Crystal record: VNbC2 (C2/m)

This crystal was built from TaNbC2 (C2/m; itself made from TaC by substitution) by replacing Ta by V.

VASP relaxed the cell in PBEsol, with PBE PAW potentials (C, V_sv, Nb_sv), a 520 eV cutoff, Gaussian smearing of 0.1 eV. A copy was also relaxed with the machine-learned potential PET-OMAD-S.

Computing times, on virtual CPUs of a shared server
Method | k-points | One run
PBEsol (VASP) | 9×5×9 | 2.7 min on 4 CPUs
r2SCAN (VASP) | 9×5×9 | 4.8 min on 4 CPUs
PET-OMAD-S | n/a | under 1 s on 1 CPU
One run is the wall time to compute the 12-atom cell from scratch, at fixed geometry with those k-points, plus any analysis of its bands, orbitals and charges, which differs between methods.

The density of states is a broadened average over interpolated bands, and can be 20% or more from the value at the Fermi level itself. The formation energy's elemental references include diamond-cubic C.

Method | Formation energy (eV/atom) | Volume per atom (Å³) | Bulk modulus (GPa) | Density of states within 0.4 eV of E_F (states/eV per atom)
PBEsol | −0.538 | 9.93 | n/a | 0.46
PET-OMAD-S | −0.531 | 9.92 | 282 | n/a

It has no band gap in PBEsol, and the states at the Fermi level are mainly V d and Nb d.

At 0 K, PET-OMAD-S finds it unstable, with imaginary vibration at the zone centre (down to 82i cm⁻¹).

The crystal is monoclinic (C2/m). Its primitive cell in extended XYZ format, in Å:
12
Lattice="0 3.0435 0 -1.3977 0 5.8977 6.6377 -1.5217 -0.0002" pbc="T T T"
C 3.844 0 2.405
C -1.003 0 4.504
C 1.396 1.522 3.492
C 2.111 1.522 0.408
C 3.129 0 5.489
C 6.243 1.522 1.394
Nb 1.752 0 1.906
Nb 3.488 1.522 3.991
Nb -0.699 1.522 2.949
V 0 1.522 0
V 1.024 0 4.946
V 4.216 1.522 0.951